Relaxed structures: AlSiP3

In AlSiP3, one P atom in 24 (2-fold site) was replaced by As or Sb. All runs used one cell of 40 atoms, in which the atoms and the lattice relaxed.

AlSiP3 (Pnma), relaxed in HSE06:
{"group": "Pnma", "cell": {"a": 5.864, "b": 9.854, "c": 6.1}, "sites": [["Al", "4a", 0, 0, 0], ["P", "4c", 0.1137, 0.25, 0.0874], ["P", "8d", 0.1104, 0.0584, 0.6073], ["Si", "4c", 0.0011, 0.25, 0.4379]]}

AlSiP3 (Pnma), relaxed in PBEsol:
{"group": "Pnma", "cell": {"a": 5.855, "b": 9.833, "c": 6.069}, "sites": [["Al", "4a", 0, 0, 0], ["P", "4c", 0.1109, 0.25, 0.0839], ["P", "8d", 0.111, 0.0581, 0.6093], ["Si", "4c", 0, 0.75, 0.5619]]}

As substituting for P (2-fold site) in AlSiP3 (Pnma), 1 in 24, relaxed in HSE06:
40
Lattice="-5.8731 0 -6.103 5.8768 0 -6.1066 0 -9.8747 0" pbc="T T T"
P -0.646 -9.294 -9.808
P -0.646 -5.519 -9.808
P -2.289 -2.469 -9.674
Si -0.02 -2.469 -9.486
Si -0.007 -7.406 -8.771
P 2.267 -7.406 -8.628
P 0.65 -4.369 -8.495
P 0.65 -0.569 -8.495
P -2.273 -4.373 -6.763
P 3.586 -4.364 -6.759
P -2.273 -0.564 -6.763
P 3.586 -0.573 -6.759
P 5.196 -7.406 -6.656
P -0.66 -7.406 -6.634
Si -2.931 -7.406 -6.476
Si 2.921 -7.406 -6.489
Al 0.006 -9.862 -6.105
Al 5.867 -9.819 -6.114
Al 0.006 -4.95 -6.105
Al 5.867 -4.993 -6.114
Si -2.872 -2.469 -5.738
Si 2.95 -2.469 -5.722
As -5.235 -2.469 -5.613
P 0.674 -2.469 -5.566
P -3.58 -9.298 -5.452
P 2.29 -9.295 -5.451
P -3.58 -5.514 -5.452
P 2.29 -5.517 -5.451
P -0.649 -9.297 -3.711
P -0.649 -5.516 -3.711
P -2.256 -2.469 -3.589
Si 0.017 -2.469 -3.423
Al 2.936 -9.868 -3.053
Al -2.937 -4.932 -3.054
Al 2.936 -4.944 -3.053
Al -2.937 -0.005 -3.054
Si -0.003 -7.406 -2.684
P 2.271 -7.406 -2.512
P 0.649 -4.371 -2.399
P 0.649 -0.566 -2.399

As substituting for P (2-fold site) in AlSiP3 (Pnma), 1 in 24, relaxed in PBEsol:
40
Lattice="-5.8622 0 -6.0741 5.8658 0 -6.0775 0 -9.8547 0" pbc="T T T"
P -0.648 -9.278 -9.772
P -0.648 -5.504 -9.772
P -2.301 -2.464 -9.606
Si -0.027 -2.464 -9.439
Si -0.001 -7.391 -8.731
P 2.278 -7.391 -8.608
P 0.653 -4.363 -8.443
P 0.653 -0.565 -8.443
P -2.265 -4.368 -6.743
P 3.583 -4.357 -6.738
P -2.265 -0.56 -6.743
P 3.583 -0.57 -6.738
P -0.641 -7.391 -6.582
P 5.199 -7.391 -6.605
Si 2.919 -7.391 -6.457
Si -2.917 -7.391 -6.444
Al 0.007 -9.843 -6.076
Al 5.856 -9.795 -6.084
Al 5.856 -4.987 -6.084
Al 0.007 -4.939 -6.076
Si -2.873 -2.464 -5.714
Si 2.938 -2.464 -5.693
As -5.243 -2.464 -5.61
P 0.657 -2.464 -5.559
P -3.576 -9.282 -5.414
P 2.283 -9.28 -5.412
P -3.576 -5.5 -5.414
P 2.283 -5.502 -5.412
P -0.651 -9.28 -3.706
P -0.651 -5.502 -3.706
P -2.268 -2.464 -3.554
Si 0.01 -2.464 -3.405
Al 2.93 -9.848 -3.038
Al -2.931 -4.922 -3.04
Al 2.93 -4.934 -3.038
Al -2.931 -0.005 -3.04
Si 0.004 -7.391 -2.673
P 2.283 -7.391 -2.52
P 0.649 -4.365 -2.374
P 0.649 -0.562 -2.374

As substituting for P (2-fold site) in AlSiP3 (Pnma), 1 in 24, relaxed in r2SCAN:
40
Lattice="-5.8955 0 -6.1155 5.8994 0 -6.1193 0 -9.9143 0" pbc="T T T"
P -0.647 -9.326 -9.824
P -0.647 -5.546 -9.824
P -2.297 -2.479 -9.697
Si -0.025 -2.479 -9.508
Si -0.001 -7.436 -8.789
P 2.277 -7.436 -8.644
P 0.65 -4.381 -8.516
P 0.65 -0.576 -8.516
P -2.284 -4.385 -6.773
P 3.598 -4.377 -6.77
P -2.284 -0.572 -6.773
P 3.598 -0.58 -6.77
P 5.218 -7.436 -6.669
P -0.662 -7.436 -6.649
Si -2.937 -7.436 -6.491
Si 2.939 -7.436 -6.503
Al 0.006 -9.901 -6.118
Al 5.89 -9.86 -6.126
Al 0.006 -4.971 -6.118
Al 5.89 -5.012 -6.126
Si -2.89 -2.479 -5.748
Si 2.955 -2.479 -5.733
As -5.256 -2.479 -5.623
P 0.677 -2.479 -5.576
P -3.592 -9.33 -5.466
P 2.301 -9.327 -5.466
P -3.592 -5.542 -5.466
P 2.301 -5.544 -5.466
P -0.649 -9.329 -3.715
P -0.649 -5.543 -3.715
P -2.265 -2.479 -3.597
Si 0.011 -2.479 -3.432
Al 2.947 -9.908 -3.059
Al -2.948 -4.953 -3.06
Al 2.947 -4.963 -3.059
Al -2.948 -0.005 -3.06
Si 0.003 -7.436 -2.688
P 2.281 -7.436 -2.517
P 0.65 -4.383 -2.407
P 0.65 -0.574 -2.407

Sb substituting for P (2-fold site) in AlSiP3 (Pnma), 1 in 24, relaxed in HSE06:
40
Lattice="-5.894 0 -6.1132 5.9025 0 -6.1214 0 -9.9214 0" pbc="T T T"
P -0.646 -9.329 -9.82
P -0.646 -5.553 -9.82
P -2.339 -2.48 -9.668
Si -0.078 -2.48 -9.386
Si -0.011 -7.441 -8.778
P 2.266 -7.441 -8.655
P 0.65 -4.409 -8.495
P 0.65 -0.552 -8.495
P -2.253 -4.419 -6.784
P 3.594 -4.392 -6.774
P 3.594 -0.568 -6.774
P -2.253 -0.542 -6.784
P 5.192 -7.441 -6.702
P -0.651 -7.441 -6.639
Si -2.921 -7.441 -6.476
Si 2.914 -7.441 -6.514
Al 0.017 -9.875 -6.117
Al 5.873 -9.781 -6.143
Al 5.873 -5.101 -6.143
Al 0.017 -5.007 -6.117
Si -2.757 -2.48 -5.775
Sb -5.285 -2.48 -5.664
Si 2.968 -2.48 -5.731
P 0.687 -2.48 -5.571
P -3.585 -9.341 -5.47
P 2.302 -9.332 -5.465
P 2.302 -5.55 -5.465
P -3.585 -5.541 -5.47
P -0.654 -9.336 -3.728
P -0.654 -5.546 -3.728
P -2.233 -2.48 -3.603
Si 0.04 -2.48 -3.419
Al 2.944 -9.9 -3.061
Al 2.944 -4.982 -3.061
Al -2.951 -4.947 -3.067
Al -2.951 -0.014 -3.067
Si 0.001 -7.441 -2.71
P 2.28 -7.441 -2.505
P 0.651 -4.412 -2.411
P 0.651 -0.549 -2.411

Sb substituting for P (2-fold site) in AlSiP3 (Pnma), 1 in 24, relaxed in PBEsol:
40
Lattice="-5.8831 0 -6.0834 5.889 0 -6.0891 0 -9.9025 0" pbc="T T T"
P -0.65 -9.315 -9.782
P -0.65 -5.539 -9.782
P -2.359 -2.476 -9.595
Si -0.091 -2.476 -9.335
Si -0.007 -7.427 -8.734
P 2.274 -7.427 -8.635
P 0.651 -4.402 -8.442
P 0.651 -0.549 -8.442
P -2.247 -4.415 -6.763
P 3.592 -4.385 -6.75
P 3.592 -0.566 -6.75
P -2.247 -0.536 -6.763
P 5.188 -7.427 -6.654
P -0.631 -7.427 -6.584
Si 2.906 -7.427 -6.481
Si -2.904 -7.427 -6.438
Al 0.018 -9.861 -6.085
Al 5.861 -9.751 -6.11
Al 5.861 -5.103 -6.11
Al 0.018 -4.992 -6.085
Sb -5.292 -2.476 -5.664
Si -2.752 -2.476 -5.749
Si 2.954 -2.476 -5.701
P 0.665 -2.476 -5.561
P -3.582 -9.327 -5.431
P 2.294 -9.317 -5.424
P -3.582 -5.527 -5.431
P 2.294 -5.537 -5.424
P -0.656 -9.321 -3.722
P -0.656 -5.532 -3.722
P -2.247 -2.476 -3.565
Si 0.031 -2.476 -3.395
Al -2.944 -4.937 -3.052
Al -2.944 -0.014 -3.052
Al 2.936 -9.881 -3.045
Al 2.936 -4.973 -3.045
Si 0.011 -7.427 -2.702
P 2.294 -7.427 -2.51
P 0.649 -4.408 -2.383
P 0.649 -0.543 -2.383

Sb substituting for P (2-fold site) in AlSiP3 (Pnma), 1 in 24, relaxed in r2SCAN:
40
Lattice="-5.9174 0 -6.1277 5.9266 0 -6.1366 0 -9.9612 0" pbc="T T T"
P -0.647 -9.361 -9.84
P -0.647 -5.58 -9.84
P -2.346 -2.49 -9.693
Si -0.082 -2.49 -9.412
Si -0.003 -7.471 -8.799
P 2.278 -7.471 -8.673
P 0.651 -4.421 -8.519
P 0.651 -0.56 -8.519
P -2.264 -4.432 -6.795
P 3.607 -4.405 -6.787
P 3.607 -0.575 -6.787
P -2.264 -0.548 -6.795
P -0.654 -7.471 -6.659
P 5.217 -7.471 -6.718
Si -2.928 -7.471 -6.494
Si 2.934 -7.471 -6.53
Al 5.897 -9.82 -6.156
Al 5.897 -5.122 -6.156
Al 0.016 -9.912 -6.132
Al 0.016 -5.03 -6.132
Si -2.774 -2.49 -5.787
Sb -5.308 -2.49 -5.683
Si 2.972 -2.49 -5.743
P 0.69 -2.49 -5.583
P -3.597 -9.373 -5.486
P 2.313 -9.364 -5.482
P -3.597 -5.569 -5.486
P 2.313 -5.578 -5.482
P -0.654 -9.368 -3.734
P -0.654 -5.574 -3.734
P -2.244 -2.49 -3.613
Si 0.033 -2.49 -3.431
Al 2.955 -9.94 -3.068
Al -2.962 -4.968 -3.073
Al 2.955 -5.002 -3.068
Al -2.962 -0.012 -3.073
Si 0.007 -7.471 -2.714
P 2.29 -7.471 -2.511
P 0.652 -4.425 -2.422
P 0.652 -0.556 -2.422
